Relaxed structures: V2O5

Biaxial strain was applied to V2O5 in the (001) plane. Positive strain is tensile. The atoms and the rest of the lattice relaxed, so that the only stress is the imposed one.

V2O5 (P21/m), -1% biaxial strain in the (001) plane, relaxed in r2SCAN+D3(BJ) (VASP):
{"group": "P2_1/m", "cell": {"a": 6.195, "b": 3.513, "c": 7.127, "beta": 90.26}, "sites": [["O", "2e", 0.0393, 0.75, 0.1993], ["O", "2e", 0.1437, 0.25, 0.4701], ["O", "2e", 0.2602, 0.75, 0.6966], ["O", "2e", 0.3241, 0.25, 0.9972], ["O", "2e", 0.4424, 0.75, 0.326], ["V", "2e", 0.1931, 0.75, 0.401], ["V", "2e", 0.2607, 0.25, 0.7829]]}

V2O5 (P21/m), -1% biaxial strain in the (001) plane, relaxed in rev-vdW-DF2 (VASP):
{"group": "P2_1/m", "cell": {"a": 6.226, "b": 3.528, "c": 7.277, "beta": 90.24}, "sites": [["O", "2e", 0.0418, 0.25, 0.797], ["O", "2e", 0.1431, 0.75, 0.5301], ["O", "2e", 0.2588, 0.25, 0.3061], ["O", "2e", 0.3205, 0.75, 0.0097], ["O", "2e", 0.4435, 0.25, 0.6725], ["V", "2e", 0.1935, 0.25, 0.5981], ["V", "2e", 0.2582, 0.75, 0.2206]]}

V2O5 (P21/m), +1% biaxial strain in the (001) plane, relaxed in r2SCAN+D3(BJ) (VASP):
{"group": "P2_1/m", "cell": {"a": 6.32, "b": 3.584, "c": 6.962, "beta": 90.44}, "sites": [["O", "2e", 0.0344, 0.75, 0.1984], ["O", "2e", 0.1474, 0.25, 0.4662], ["O", "2e", 0.2599, 0.75, 0.6952], ["O", "2e", 0.3232, 0.25, 0.9984], ["O", "2e", 0.4398, 0.75, 0.3235], ["V", "2e", 0.1961, 0.75, 0.4014], ["V", "2e", 0.2576, 0.25, 0.7797]]}

V2O5 (P21/m), +1% biaxial strain in the (001) plane, relaxed in rev-vdW-DF2 (VASP):
{"group": "P2_1/m", "cell": {"a": 6.352, "b": 3.599, "c": 7.104, "beta": 90.01}, "sites": [["O", "2e", 0.0359, 0.75, 0.2019], ["O", "2e", 0.1464, 0.25, 0.466], ["O", "2e", 0.2591, 0.75, 0.6926], ["O", "2e", 0.3203, 0.25, 0.9918], ["O", "2e", 0.44, 0.75, 0.3249], ["V", "2e", 0.1956, 0.75, 0.4021], ["V", "2e", 0.2564, 0.25, 0.7761]]}

V2O5 (P21/m), +2% biaxial strain in the (001) plane, relaxed in r2SCAN+D3(BJ) (VASP):
{"group": "P2_1/m", "cell": {"a": 6.383, "b": 3.62, "c": 6.891, "beta": 90.6}, "sites": [["O", "2e", 0.0325, 0.75, 0.1983], ["O", "2e", 0.1506, 0.25, 0.464], ["O", "2e", 0.2592, 0.75, 0.6947], ["O", "2e", 0.3223, 0.25, 0.9989], ["O", "2e", 0.439, 0.75, 0.3224], ["V", "2e", 0.1986, 0.75, 0.4017], ["V", "2e", 0.2549, 0.25, 0.7782]]}

V2O5 (P21/m), +2% biaxial strain in the (001) plane, relaxed in rev-vdW-DF2 (VASP):
{"group": "P2_1/m", "cell": {"a": 6.415, "b": 3.635, "c": 7.029, "beta": 90.24}, "sites": [["O", "2e", 0.0336, 0.75, 0.2018], ["O", "2e", 0.1495, 0.25, 0.4639], ["O", "2e", 0.2586, 0.75, 0.6921], ["O", "2e", 0.3198, 0.25, 0.9925], ["O", "2e", 0.439, 0.75, 0.3237], ["V", "2e", 0.198, 0.75, 0.4025], ["V", "2e", 0.2539, 0.25, 0.7748]]}

V2O5 (P21/m), +2% biaxial strain in the (001) plane, other dimensions held, relaxed in r2SCAN+D3(BJ) (VASP):
{"group": "P2_1/m", "cell": {"a": 6.383, "b": 3.62, "c": 7.04, "beta": 90.32}, "sites": [["O", "2e", 0.0334, 0.75, 0.2045], ["O", "2e", 0.1506, 0.25, 0.4648], ["O", "2e", 0.259, 0.75, 0.6912], ["O", "2e", 0.3196, 0.25, 0.9899], ["O", "2e", 0.4388, 0.75, 0.3242], ["V", "2e", 0.1982, 0.75, 0.4032], ["V", "2e", 0.2548, 0.25, 0.7735]]}

V2O5 (P21/m), +2% biaxial strain in the (001) plane, other dimensions held, relaxed in rev-vdW-DF2 (VASP):
{"group": "P2_1/m", "cell": {"a": 6.415, "b": 3.635, "c": 7.192, "beta": 90.14}, "sites": [["O", "2e", 0.0355, 0.25, 0.7918], ["O", "2e", 0.1497, 0.75, 0.5352], ["O", "2e", 0.2577, 0.25, 0.3116], ["O", "2e", 0.3161, 0.75, 0.0172], ["O", "2e", 0.4394, 0.25, 0.6738], ["V", "2e", 0.198, 0.25, 0.5957], ["V", "2e", 0.2528, 0.75, 0.2302]]}
